Relaxed structures: CuGaSTe

Biaxial strain was applied to CuGaSTe in the (010) plane. Positive strain is tensile. Indices refer to the conventional cell of the ordered crystal (I212121). On the tetragonal axes of the simpler crystal in which Cu and Ga aren't told apart, (010) is of the type {110}. The atoms and the rest of the lattice relaxed, so that the only stress is the imposed one.

CuGaSTe (I212121), -0.8% biaxial strain in the (010) plane, relaxed in PBE (VASP):
{"group": "I2_12_12_1", "cell": {"a": 5.663, "b": 5.818, "c": 11.335}, "sites": [["Cu", "4c", 0, 0.25, 0.4014], ["Ga", "4c", 0, 0.25, 0.885], ["S", "4b", 0.25, 0.0065, 0], ["Te", "4a", 0.2268, 0.5, 0.25]]}

CuGaSTe (I212121), -1.6% biaxial strain in the (010) plane, relaxed in PBE (VASP):
{"group": "I2_12_12_1", "cell": {"a": 5.617, "b": 5.871, "c": 11.244}, "sites": [["Cu", "4c", 0, 0.25, 0.4021], ["Ga", "4c", 0, 0.25, 0.8848], ["S", "4b", 0.25, 0.0074, 0], ["Te", "4a", 0.2258, 0.5, 0.25]]}

CuGaSTe (I212121), -2.4% biaxial strain in the (010) plane, relaxed in PBE (VASP):
{"group": "I2_12_12_1", "cell": {"a": 5.571, "b": 5.923, "c": 11.152}, "sites": [["Cu", "4c", 0, 0.25, 0.4029], ["Ga", "4c", 0, 0.25, 0.8844], ["S", "4b", 0.25, 0.0084, 0], ["Te", "4a", 0.2247, 0.5, 0.25]]}

CuGaSTe (I212121), -2.4% biaxial strain in the (010) plane, other dimensions held, relaxed in PBE (VASP):
{"group": "I2_12_12_1", "cell": {"a": 5.571, "b": 5.765, "c": 11.152}, "sites": [["Cu", "4c", 0, 0.25, 0.4032], ["Ga", "4c", 0, 0.25, 0.8846], ["S", "4b", 0.25, 0.007, 0], ["Te", "4a", 0.2246, 0.5, 0.25]]}
